Relaxed structures: MnCoNi2B2

Films of MnCoNi2B2 with (110) faces were cut to different thicknesses. Each has the bulk's composition, and bare surfaces. Indices refer to the conventional cell of the ordered crystal (Fmm2). The in-plane lattice was held at the bulk's, and all atoms relaxed.

MnCoNi2B2 (Fmm2), spin-polarized, relaxed in PBEsol (VASP):
{"group": "Fmm2", "cell": {"a": 4.127, "b": 7.165, "c": 6.944}, "sites": [["B", "8b", 0.25, 0.25, 0.252], ["Co", "4a", 0, 0, 0.3313], ["Mn", "4a", 0, 0, 0.6631], ["Ni", "8c", 0, 0.1661, 0.0008]]}

The (110) surface of MnCoNi2B2 (Fmm2), 3.6 Å film, spin-polarized, relaxed in PBEsol (VASP):
12
Lattice="4.1341 0 0 0 6.9439 0 0 0 15.9763" pbc="T T F"
Ni 2.008 3.515 6.744
Mn 3.101 1.197 6.945
Co 3.088 5.648 7.116
B 0.96 5.116 7.168
B 1.031 1.89 7.265
Ni 1.09 6.937 7.949
Ni 4.088 3.465 8.027
B 0.014 5.362 8.711
B 0.084 1.644 8.808
Co 2.09 2.176 8.86
Mn 2.077 4.669 9.031
Ni 3.17 0.043 9.233

The (110) surface of MnCoNi2B2 (Fmm2), 5.4 Å film, spin-polarized, relaxed in PBEsol (VASP):
18
Lattice="4.1341 0 0 0 6.9439 0 0 0 17.7643" pbc="T T F"
Ni 1.978 3.509 6.632
Mn 3.08 1.154 6.994
B 1.007 1.845 7.232
B 0.941 5.158 7.198
Co 3.117 5.689 7.175
Ni 4.037 3.444 7.681
Ni 1.033 0.027 8.104
B 0.007 1.734 8.882
Co 2.074 2.29 8.882
Mn 2.074 4.627 8.882
B 0.007 5.248 8.882
Ni 3.115 0.027 9.661
Ni 0.111 3.444 10.084
B 3.141 1.845 10.532
B 3.207 5.158 10.566
Co 1.032 5.689 10.59
Mn 1.068 1.154 10.77
Ni 2.171 3.509 11.133

The (110) surface of MnCoNi2B2 (Fmm2), 7.2 Å film, spin-polarized, relaxed in PBEsol (VASP):
24
Lattice="4.1341 0 0 0 6.9439 0 0 0 19.5523" pbc="T T F"
Ni 1.985 3.507 6.639
Mn 3.088 1.168 6.99
B 0.946 5.143 7.199
Co 3.096 5.675 7.192
B 1.028 1.868 7.254
Ni 4.043 3.447 7.71
Ni 1.031 0.021 8.023
B 0.015 1.753 8.9
Co 2.088 2.305 8.923
Mn 2.06 4.6 8.91
B 0.01 5.218 8.896
Ni 3.104 0.012 9.418
Ni 0.014 3.484 10.134
Mn 1.059 1.128 10.642
Co 1.031 5.777 10.629
B 3.109 1.747 10.656
B 3.103 5.225 10.653
Ni 2.088 3.493 11.529
Ni 3.21 6.919 11.842
B 2.09 5.34 12.298
B 2.173 1.671 12.353
Co 0.022 2.203 12.36
Mn 0.03 4.64 12.562
Ni 1.134 0.035 12.913
